Relaxed structures: NbW2S3Se3

Sheets with different numbers of layers were taken from layered NbW2S3Se3, stacked as in the bulk. Each sheet stands free in vacuum, and its atoms and in-plane lattice relaxed.

A sheet of NbW2S3Se3 (Cm), 1 layer, relaxed in PBE+D3(BJ):
9
Lattice="8.6751 -0.0002 0 -0.6224 3.2269 0 0 0 16.4642" pbc="T T F"
Se 3.95 0.762 6.529
Se 0.716 1.812 6.482
S 6.373 2.903 6.756
Nb 2.001 0.386 8.217
W 7.591 1.464 8.258
W 4.539 2.549 8.252
S 3.91 0.754 9.739
S 0.768 1.822 9.75
Se 6.378 2.904 9.977

A sheet of NbW2S3Se3 (Cm), 2 layers, relaxed in PBE+D3(BJ):
18
Lattice="8.6587 0.0003 0 -0.621 3.2197 0 0 0 22.5592" pbc="T T F"
Se 3.942 0.76 6.51
Se 0.715 1.808 6.47
S 6.367 2.898 6.739
Nb 2.002 0.386 8.209
W 4.532 2.544 8.236
W 7.579 1.462 8.255
S 3.905 0.753 9.723
S 0.774 1.819 9.743
Se 6.355 2.895 9.961
Se 0.281 0.054 12.604
Se 2.864 2.222 12.632
S 5.91 1.14 12.857
W 4.08 0.787 14.348
Nb 0.933 1.85 14.33
W 6.508 2.925 14.358
S 0.314 0.061 15.87
S 2.837 2.217 15.85
Se 5.916 1.141 16.079
